Relaxed structures: GeSiO4

One point defect at a time was put into strained GeSiO4: O vacancy (next to 1 Ge and 2 Si); Ge vacancy. The perfect cell has 24 atoms. Its lattice was held, and the atoms relaxed.

GeSiO4 (Cmmm), under +1.6% of biaxial strain in the (001) plane ({001} on the underlying tetragonal axes), relaxed in PBE (Quantum ESPRESSO):
{"group": "Cmmm", "cell": {"a": 6.224, "b": 6.301, "c": 2.776}, "sites": [["Ge", "2a", 0, 0, 0], ["O", "4h", 0.2012, 0, 0.5], ["O", "4i", 0, 0.3172, 0], ["Si", "2c", 0, 0.5, 0.5]]}

A neutral O vacancy (next to 1 Ge and 2 Si) in GeSiO4 (Cmmm), under +1.6% of biaxial strain in the (001) plane ({001} on the underlying tetragonal axes), 24-atom cell, relaxed in PBE (Quantum ESPRESSO):
{"group": "Imm2", "cell": {"a": 6.224, "b": 11.104, "c": 6.301}, "sites": [["Ge", "2a", 0, 0, 0.0019], ["Ge", "2b", 0, 0.5, 0.1173], ["Ge", "4d", 0, 0.255, 0.9898], ["O", "2a", 0, 0, 0.3111], ["O", "2a", 0, 0, 0.68], ["O", "2b", 0, 0.5, 0.6281], ["O", "4d", 0, 0.2486, 0.3157], ["O", "4d", 0, 0.2491, 0.6833], ["O", "8e", 0.2019, 0.1263, 0.9903], ["O", "8e", 0.202, 0.3774, 0.9996], ["Si", "4d", 0, 0.1227, 0.4965], ["Si", "4d", 0, 0.3664, 0.5071]]}

A neutral Ge vacancy in GeSiO4 (Cmmm), under +1.6% of biaxial strain in the (001) plane ({001} on the underlying tetragonal axes), 24-atom cell, spin-polarized, relaxed in PBE (Quantum ESPRESSO):
{"group": "Immm", "cell": {"a": 6.224, "b": 6.301, "c": 11.104}, "sites": [["Ge", "2d", 0, 0.5, 0], ["Ge", "4j", 0, 0.5, 0.2628], ["O", "4g", 0, 0.1847, 0], ["O", "4h", 0, 0.1689, 0.5], ["O", "8l", 0, 0.1859, 0.2536], ["O", "8m", 0.1997, 0.5, 0.1272], ["O", "8m", 0.2188, 0.5, 0.3726], ["Si", "4i", 0, 0, 0.1251], ["Si", "4i", 0, 0, 0.3733]]}
